Relaxed structures: TaMoCo5Al

One point defect at a time was put into TaMoCo5Al: Mo-on-Ta antisite; H interstitial. The perfect cell has 32 atoms. Its lattice was held, and the atoms relaxed.

A neutral H interstitial in TaMoCo5Al (Amm2), 32-atom cell, spin-polarized, relaxed in r2SCAN (doubtful):
33
Lattice="-4.1331 5.2903 0 4.1331 5.2903 0 0 0 -8.7323" pbc="T T T"
Co 0.002 1.294 -7.956
Co 0.017 9.318 -7.959
Co 0.019 4.016 -7.949
Co 0.016 6.567 -7.948
Al -2.043 5.305 -7.505
Al 2.077 5.323 -7.486
Ta -2.004 7.989 -7.357
Ta -2.067 2.676 -7.334
H 0.846 1.436 -6.457
Co -0.026 2.639 -5.689
Mo -0.001 5.236 -5.685
Co 0.004 7.888 -5.696
Mo -0.031 10.456 -5.663
Co -2.054 6.622 -5.164
Co 2.063 6.613 -5.178
Co -2.07 3.988 -5.145
Co 2.058 3.976 -5.137
Co -0.001 1.352 -3.574
Co 0 3.905 -3.577
Co 0 6.636 -3.572
Co 0.001 9.18 -3.562
Al -2.064 7.928 -3.101
Al 2.07 7.928 -3.114
Ta -2.065 5.286 -2.965
Ta 2.066 5.289 -2.971
Mo 0.009 2.627 -1.32
Co 0.009 5.257 -1.339
Mo 0.011 7.908 -1.314
Co 0.01 10.555 -1.338
Co -2.054 3.984 -0.811
Co 2.079 3.992 -0.811
Co -2.056 6.642 -0.795
Co 2.079 6.639 -0.796

A neutral H interstitial in TaMoCo5Al (Amm2), 32-atom cell, spin-polarized, relaxed in PBEsol:
33
Lattice="-4.1227 5.274 0 4.1227 5.274 0 0 0 -8.6989" pbc="T T T"
Co 0.008 1.282 -7.944
Co 0.019 4.02 -7.935
Co 0.018 6.535 -7.939
Co 0.018 9.31 -7.946
Al -2.04 5.284 -7.478
Al 2.071 5.301 -7.465
Ta -2.064 2.657 -7.268
Ta -1.984 7.954 -7.298
H 0.818 1.465 -6.41
Co -0.032 2.666 -5.669
Mo 0 5.239 -5.692
Co 0.006 7.9 -5.677
Mo -0.031 10.425 -5.664
Co 2.055 3.948 -5.108
Co -2.064 3.952 -5.111
Co -2.051 6.559 -5.134
Co 2.056 6.557 -5.134
Co -0.001 1.361 -3.58
Co 0 3.884 -3.573
Co -0.002 6.633 -3.586
Co 0.001 9.151 -3.559
Al -2.059 7.894 -3.111
Al 2.065 7.895 -3.114
Ta -2.058 5.263 -2.912
Ta 2.063 5.265 -2.919
Mo 0.01 2.636 -1.344
Co -4.112 5.278 -1.336
Co 0.01 5.274 -1.335
Mo 0.011 7.9 -1.337
Co -2.048 3.945 -0.781
Co 2.074 3.956 -0.783
Co -2.047 6.609 -0.783
Co 2.074 6.607 -0.783
